Relaxed structures: LaLuO3

In LaLuO3, every O atom was replaced by S or Se. Each began in the structure of LaLuO3, and the atoms and the lattice relaxed within its symmetry.

LaLuO3 (Pnma), relaxed in HSE06 (VASP):
{"group": "Pnma", "cell": {"a": 6.011, "b": 8.397, "c": 5.81}, "sites": [["La", "4c", 0.0496, 0.25, 0.4843], ["Lu", "4a", 0, 0, 0], ["O", "4c", 0.0543, 0.75, 0.1245], ["O", "8d", 0.1961, 0.5664, 0.6944]]}

LaLuS3 (Pnma), relaxed in HSE06 (VASP):
{"group": "Pnma", "cell": {"a": 7.335, "b": 9.902, "c": 6.731}, "sites": [["La", "4c", 0.0908, 0.25, 0.4654], ["Lu", "4a", 0, 0, 0], ["S", "4c", 0.0487, 0.75, 0.1359], ["S", "8d", 0.189, 0.568, 0.6816]]}

LaLuS3 (Pnma), relaxed in PBEsol (VASP):
{"group": "Pnma", "cell": {"a": 7.296, "b": 9.742, "c": 6.602}, "sites": [["La", "4c", 0.0963, 0.25, 0.4637], ["Lu", "4a", 0, 0, 0], ["S", "4c", 0.0452, 0.75, 0.1355], ["S", "8d", 0.187, 0.566, 0.6764]]}

LaLuSe3 (Pnma), relaxed in PBEsol (VASP):
{"group": "Pnma", "cell": {"a": 7.642, "b": 10.151, "c": 6.816}, "sites": [["La", "4c", 0.1064, 0.25, 0.4568], ["Lu", "4a", 0, 0, 0], ["Se", "4c", 0.0431, 0.75, 0.1413], ["Se", "8d", 0.1829, 0.5663, 0.6684]]}
